Relaxed structures: SnGe

In SnGe, every Sn atom was replaced by Si or Pb. Each began in the structure of SnGe, and the atoms and the lattice relaxed within its symmetry.

SnGe (Imm2), relaxed in r2SCAN:
{"group": "Imm2", "cell": {"a": 4.334, "b": 12.946, "c": 6.145}, "sites": [["Ge", "2a", 0, 0, 0.9779], ["Ge", "4d", 0, 0.1603, 0.7607], ["Sn", "2b", 0, 0.5, 0.7275], ["Sn", "4d", 0, 0.3274, 0.0116]]}

SnGe (Imm2), relaxed in PBEsol:
{"group": "Imm2", "cell": {"a": 4.323, "b": 12.917, "c": 6.131}, "sites": [["Ge", "2a", 0, 0, 0.0216], ["Ge", "4d", 0, 0.1603, 0.2395], ["Sn", "2b", 0, 0.5, 0.2719], ["Sn", "4d", 0, 0.3273, 0.9887]]}

SiGe (Imm2), relaxed in r2SCAN:
{"group": "Imm2", "cell": {"a": 3.925, "b": 11.764, "c": 5.547}, "sites": [["Ge", "2a", 0, 0, 0.993], ["Ge", "4d", 0, 0.1688, 0.2538], ["Si", "2b", 0, 0.5, 0.2433], ["Si", "4d", 0, 0.3353, 0.0031]]}

PbGe (Imm2), relaxed in r2SCAN:
{"group": "Imm2", "cell": {"a": 4.486, "b": 13.357, "c": 6.359}, "sites": [["Ge", "2a", 0, 0, 0.0314], ["Ge", "4d", 0, 0.1568, 0.235], ["Pb", "2b", 0, 0.5, 0.2794], ["Pb", "4d", 0, 0.3249, 0.9846]]}

PbGe (Imm2), relaxed in PBEsol:
{"group": "Imm2", "cell": {"a": 4.47, "b": 13.32, "c": 6.334}, "sites": [["Ge", "2a", 0, 0, 0.0304], ["Ge", "4d", 0, 0.1569, 0.2357], ["Pb", "2b", 0, 0.5, 0.2784], ["Pb", "4d", 0, 0.3246, 0.9849]]}

PbGe (Imm2), held on the lattice of SnGe, relaxed in r2SCAN:
{"group": "Imm2", "cell": {"a": 4.334, "b": 12.946, "c": 6.145}, "sites": [["Ge", "2a", 0, 0, 0.9712], ["Ge", "4d", 0, 0.1564, 0.7633], ["Pb", "2b", 0, 0.5, 0.7237], ["Pb", "4d", 0, 0.3239, 0.0142]]}

PbGe (Imm2), held on the lattice of SnGe, relaxed in PBEsol:
{"group": "Imm2", "cell": {"a": 4.323, "b": 12.916, "c": 6.131}, "sites": [["Ge", "2a", 0, 0, 0.0269], ["Ge", "4d", 0, 0.1559, 0.238], ["Pb", "2b", 0, 0.5, 0.2745], ["Pb", "4d", 0, 0.3231, 0.9863]]}
